Relaxed structures: Zn2SSe

In Zn2SSe, every Zn atom was replaced by Cd or Hg. Each began in the structure of Zn2SSe, and the atoms and the lattice relaxed within its symmetry.

Zn2SSe (P63mc), relaxed in r2SCAN:
{"group": "P6_3mc", "cell": {"a": 3.904, "c": 12.8}, "sites": [["S", "2a", 0, 0, 0.1878], ["Se", "2b", "1/3", "2/3", 0.4367], ["Zn", "2a", 0, 0, 0.0059], ["Zn", "2b", "1/3", "2/3", 0.2446]]}

Cd2SSe (P63mc), relaxed in r2SCAN:
{"group": "P6_3mc", "cell": {"a": 4.245, "c": 13.88}, "sites": [["Cd", "2a", 0, 0, 0.0052], ["Cd", "2b", "1/3", "2/3", 0.2449], ["S", "2a", 0, 0, 0.1885], ["Se", "2b", "1/3", "2/3", 0.4364]]}

Hg2SSe (P63mc), relaxed in r2SCAN:
{"group": "P6_3mc", "cell": {"a": 4.279, "c": 14.015}, "sites": [["Hg", "2a", 0, 0, 0.0057], ["Hg", "2b", "1/3", "2/3", 0.2447], ["S", "2a", 0, 0, 0.1884], ["Se", "2b", "1/3", "2/3", 0.4362]]}
